Relaxed structures: ScGe2TaO8

In ScGe2TaO8, every Sc atom was replaced by Y or La. Each began in the structure of ScGe2TaO8, and the atoms and the lattice relaxed within its symmetry.

ScGe2TaO8 (I-4m2), relaxed in r2SCAN (our DFT code):
{"group": "I-4m2", "cell": {"a": 6.572, "c": 6.209}, "sites": [["Ge", "2b", 0, 0, 0.5], ["Ge", "2d", 0, 0.5, 0.75], ["O", "8i", 0, 0.1966, 0.3125], ["O", "8i", 0, 0.3163, 0.9526], ["Sc", "2a", 0, 0, 0], ["Ta", "2c", 0, 0.5, 0.25]]}

ScGe2TaO8 (I-4m2), relaxed in vdW-DF-cx (VASP):
{"group": "I-4m2", "cell": {"a": 6.599, "c": 6.288}, "sites": [["Ge", "2b", 0, 0, 0.5], ["Ge", "2d", 0, 0.5, 0.75], ["O", "8i", 0, 0.1965, 0.3076], ["O", "8i", 0, 0.3158, 0.9569], ["Sc", "2a", 0, 0, 0], ["Ta", "2c", 0, 0.5, 0.25]]}

ScGe2TaO8 (I-4m2), relaxed in SCAN (VASP):
{"group": "I-4m2", "cell": {"a": 6.575, "c": 6.25}, "sites": [["Ge", "2b", 0, 0, 0.5], ["Ge", "2d", 0, 0.5, 0.75], ["O", "8i", 0, 0.1971, 0.3106], ["O", "8i", 0, 0.3161, 0.9549], ["Sc", "2a", 0, 0, 0], ["Ta", "2c", 0, 0.5, 0.25]]}

YGe2TaO8 (I-4m2), relaxed in r2SCAN (our DFT code):
{"group": "I-4m2", "cell": {"a": 6.77, "c": 6.211}, "sites": [["Ge", "2b", 0, 0, 0.5], ["Ge", "2d", 0, 0.5, 0.75], ["O", "8i", 0, 0.1994, 0.3196], ["O", "8i", 0, 0.3245, 0.9551], ["Ta", "2c", 0, 0.5, 0.25], ["Y", "2a", 0, 0, 0]]}

YGe2TaO8 (I-4m2), relaxed in vdW-DF-cx (VASP):
{"group": "I-4m2", "cell": {"a": 6.79, "c": 6.288}, "sites": [["Ge", "2b", 0, 0, 0.5], ["Ge", "2d", 0, 0.5, 0.75], ["O", "8i", 0, 0.1998, 0.3148], ["O", "8i", 0, 0.3235, 0.959], ["Ta", "2c", 0, 0.5, 0.25], ["Y", "2a", 0, 0, 0]]}

YGe2TaO8 (I-4m2), relaxed in SCAN (VASP):
{"group": "I-4m2", "cell": {"a": 6.769, "c": 6.247}, "sites": [["Ge", "2b", 0, 0, 0.5], ["Ge", "2d", 0, 0.5, 0.75], ["O", "8i", 0, 0.2, 0.3175], ["O", "8i", 0, 0.3241, 0.9574], ["Ta", "2c", 0, 0.5, 0.25], ["Y", "2a", 0, 0, 0]]}

LaGe2TaO8 (I-4m2), relaxed in r2SCAN (our DFT code):
{"group": "I-4m2", "cell": {"a": 6.986, "c": 6.228}, "sites": [["Ge", "2b", 0, 0, 0.5], ["Ge", "2d", 0, 0.5, 0.75], ["La", "2a", 0, 0, 0], ["O", "8i", 0, 0.2037, 0.3306], ["O", "8i", 0, 0.332, 0.9579], ["Ta", "2c", 0, 0.5, 0.25]]}

LaGe2TaO8 (I-4m2), relaxed in vdW-DF-cx (VASP):
{"group": "I-4m2", "cell": {"a": 6.997, "c": 6.301}, "sites": [["Ge", "2b", 0, 0, 0.5], ["Ge", "2d", 0, 0.5, 0.75], ["La", "2a", 0, 0, 0], ["O", "8i", 0, 0.2048, 0.326], ["O", "8i", 0, 0.3305, 0.9615], ["Ta", "2c", 0, 0.5, 0.25]]}

LaGe2TaO8 (I-4m2), relaxed in SCAN (VASP):
{"group": "I-4m2", "cell": {"a": 6.978, "c": 6.259}, "sites": [["Ge", "2b", 0, 0, 0.5], ["Ge", "2d", 0, 0.5, 0.75], ["La", "2a", 0, 0, 0], ["O", "8i", 0, 0.2045, 0.3285], ["O", "8i", 0, 0.3313, 0.9601], ["Ta", "2c", 0, 0.5, 0.25]]}

YGe2TaO8 (I-4m2), held on the lattice of ScGe2TaO8, relaxed in r2SCAN (our DFT code):
{"group": "I-4m2", "cell": {"a": 6.572, "c": 6.209}, "sites": [["Ge", "2b", 0, 0, 0.5], ["Ge", "2d", 0, 0.5, 0.75], ["O", "8i", 0, 0.2, 0.3189], ["O", "8i", 0, 0.3226, 0.9536], ["Ta", "2c", 0, 0.5, 0.25], ["Y", "2a", 0, 0, 0]]}

YGe2TaO8 (I-4m2), held on the lattice of ScGe2TaO8, relaxed in PBEsol (our DFT code):
{"group": "I-4m2", "cell": {"a": 6.571, "c": 6.205}, "sites": [["Ge", "2b", 0, 0, 0.5], ["Ge", "2d", 0, 0.5, 0.75], ["O", "8i", 0, 0.1996, 0.3165], ["O", "8i", 0, 0.3225, 0.9557], ["Ta", "2c", 0, 0.5, 0.25], ["Y", "2a", 0, 0, 0]]}

YGe2TaO8 (I-4m2), held on the lattice of ScGe2TaO8, relaxed in vdW-DF-cx (VASP):
{"group": "I-4m2", "cell": {"a": 6.599, "c": 6.288}, "sites": [["Ge", "2b", 0, 0, 0.5], ["Ge", "2d", 0, 0.5, 0.75], ["O", "8i", 0, 0.2, 0.314], ["O", "8i", 0, 0.322, 0.958], ["Ta", "2c", 0, 0.5, 0.25], ["Y", "2a", 0, 0, 0]]}

YGe2TaO8 (I-4m2), held on the lattice of ScGe2TaO8, relaxed in SCAN (VASP):
{"group": "I-4m2", "cell": {"a": 6.575, "c": 6.25}, "sites": [["Ge", "2b", 0, 0, 0.5], ["Ge", "2d", 0, 0.5, 0.75], ["O", "8i", 0, 0.2006, 0.3168], ["O", "8i", 0, 0.3223, 0.956], ["Ta", "2c", 0, 0.5, 0.25], ["Y", "2a", 0, 0, 0]]}
